Relaxed structures: TiO

Biaxial strain was applied to TiO in the (001) plane. Positive strain is tensile. The atoms and the rest of the lattice relaxed, so that the only stress is the imposed one.

TiO (C2/m), -1% biaxial strain in the (001) plane, relaxed in r2SCAN (VASP):
{"group": "C2/m", "cell": {"a": 9.226, "b": 4.095, "c": 5.881, "beta": 107.27}, "sites": [["O", "2b", 0, 0.5, 0], ["O", "4i", 0.1743, 0, 0.3472], ["O", "4i", 0.1761, 0, 0.831], ["Ti", "2c", 0, 0, 0.5], ["Ti", "4i", 0.1442, 0.5, 0.3278], ["Ti", "4i", 0.1591, 0.5, 0.8229]]}

TiO (C2/m), -1% biaxial strain in the (001) plane, relaxed in PBEsol (Quantum ESPRESSO):
{"group": "C2/m", "cell": {"a": 9.12, "b": 4.084, "c": 5.807, "beta": 107.34}, "sites": [["O", "2b", 0, 0.5, 0], ["O", "4i", 0.1692, 0, 0.3416], ["O", "4i", 0.1696, 0, 0.8327], ["Ti", "2c", 0, 0, 0.5], ["Ti", "4i", 0.1517, 0.5, 0.3244], ["Ti", "4i", 0.1645, 0.5, 0.8294]]}

TiO (C2/m), -1% biaxial strain in the (001) plane, relaxed in LDA (SIESTA):
{"group": "C2/m", "cell": {"a": 9.052, "b": 4.052, "c": 5.748, "beta": 107.35}, "sites": [["O", "2b", 0, 0.5, 0], ["O", "4i", 0.168, 0, 0.8323], ["O", "4i", 0.1681, 0, 0.3401], ["Ti", "2c", 0, 0, 0.5], ["Ti", "4i", 0.1532, 0.5, 0.3244], ["Ti", "4i", 0.1657, 0.5, 0.8315]]}

TiO (C2/m), +1% biaxial strain in the (001) plane, relaxed in r2SCAN (VASP):
{"group": "C2/m", "cell": {"a": 9.413, "b": 4.178, "c": 5.806, "beta": 107.52}, "sites": [["O", "2b", 0, 0.5, 0], ["O", "4i", 0.1743, 0, 0.3462], ["O", "4i", 0.1767, 0, 0.8307], ["Ti", "2c", 0, 0, 0.5], ["Ti", "4i", 0.1455, 0.5, 0.3283], ["Ti", "4i", 0.1584, 0.5, 0.8226]]}

TiO (C2/m), +1% biaxial strain in the (001) plane, relaxed in PBEsol (Quantum ESPRESSO):
{"group": "C2/m", "cell": {"a": 9.305, "b": 4.166, "c": 5.72, "beta": 107.38}, "sites": [["O", "2b", 0, 0.5, 0], ["O", "4i", 0.1695, 0, 0.3417], ["O", "4i", 0.1695, 0, 0.8312], ["Ti", "2c", 0, 0, 0.5], ["Ti", "4i", 0.1524, 0.5, 0.324], ["Ti", "4i", 0.1648, 0.5, 0.8308]]}

TiO (C2/m), +1% biaxial strain in the (001) plane, relaxed in LDA (SIESTA):
{"group": "C2/m", "cell": {"a": 9.235, "b": 4.134, "c": 5.662, "beta": 107.39}, "sites": [["O", "2b", 0, 0.5, 0], ["O", "4i", 0.1682, 0, 0.8309], ["O", "4i", 0.1685, 0, 0.3401], ["Ti", "2c", 0, 0, 0.5], ["Ti", "4i", 0.1537, 0.5, 0.3241], ["Ti", "4i", 0.1656, 0.5, 0.8322]]}

TiO (C2/m), +2% biaxial strain in the (001) plane, relaxed in r2SCAN (VASP):
{"group": "C2/m", "cell": {"a": 9.506, "b": 4.219, "c": 5.763, "beta": 107.61}, "sites": [["O", "2b", 0, 0.5, 0], ["O", "4i", 0.1744, 0, 0.3456], ["O", "4i", 0.1764, 0, 0.8307], ["Ti", "2c", 0, 0, 0.5], ["Ti", "4i", 0.1467, 0.5, 0.328], ["Ti", "4i", 0.1584, 0.5, 0.823]]}

TiO (C2/m), +2% biaxial strain in the (001) plane, relaxed in PBEsol (Quantum ESPRESSO):
{"group": "C2/m", "cell": {"a": 9.397, "b": 4.208, "c": 5.679, "beta": 107.43}, "sites": [["O", "2b", 0, 0.5, 0], ["O", "4i", 0.1692, 0, 0.8304], ["O", "4i", 0.1697, 0, 0.3416], ["Ti", "2c", 0, 0, 0.5], ["Ti", "4i", 0.153, 0.5, 0.3236], ["Ti", "4i", 0.1651, 0.5, 0.8317]]}

TiO (C2/m), +2% biaxial strain in the (001) plane, relaxed in LDA (SIESTA):
{"group": "C2/m", "cell": {"a": 9.327, "b": 4.175, "c": 5.621, "beta": 107.43}, "sites": [["O", "2b", 0, 0.5, 0], ["O", "4i", 0.1681, 0, 0.8302], ["O", "4i", 0.1687, 0, 0.3403], ["Ti", "2c", 0, 0, 0.5], ["Ti", "4i", 0.1542, 0.5, 0.3237], ["Ti", "4i", 0.1658, 0.5, 0.8328]]}

TiO (C2/m), +2% biaxial strain in the (001) plane, other dimensions held, relaxed in r2SCAN (VASP):
{"group": "C2/m", "cell": {"a": 9.506, "b": 4.219, "c": 5.855, "beta": 107.72}, "sites": [["O", "2b", 0, 0.5, 0], ["O", "4i", 0.1753, 0, 0.348], ["O", "4i", 0.1779, 0, 0.8296], ["Ti", "2c", 0, 0, 0.5], ["Ti", "4i", 0.1451, 0.5, 0.3279], ["Ti", "4i", 0.1583, 0.5, 0.8223]]}

TiO (C2/m), +2% biaxial strain in the (001) plane, other dimensions held, relaxed in PBEsol (Quantum ESPRESSO):
{"group": "C2/m", "cell": {"a": 9.397, "b": 4.208, "c": 5.774, "beta": 107.68}, "sites": [["O", "2b", 0, 0.5, 0], ["O", "4i", 0.1705, 0, 0.3437], ["O", "4i", 0.1706, 0, 0.8299], ["Ti", "2c", 0, 0, 0.5], ["Ti", "4i", 0.152, 0.5, 0.3228], ["Ti", "4i", 0.1652, 0.5, 0.8308]]}

TiO (C2/m), +2% biaxial strain in the (001) plane, other dimensions held, relaxed in LDA (SIESTA):
{"group": "C2/m", "cell": {"a": 9.327, "b": 4.175, "c": 5.714, "beta": 107.68}, "sites": [["O", "2b", 0, 0.5, 0], ["O", "4i", 0.1693, 0, 0.8293], ["O", "4i", 0.1696, 0, 0.3427], ["Ti", "2c", 0, 0, 0.5], ["Ti", "4i", 0.1531, 0.5, 0.3226], ["Ti", "4i", 0.1663, 0.5, 0.8325]]}
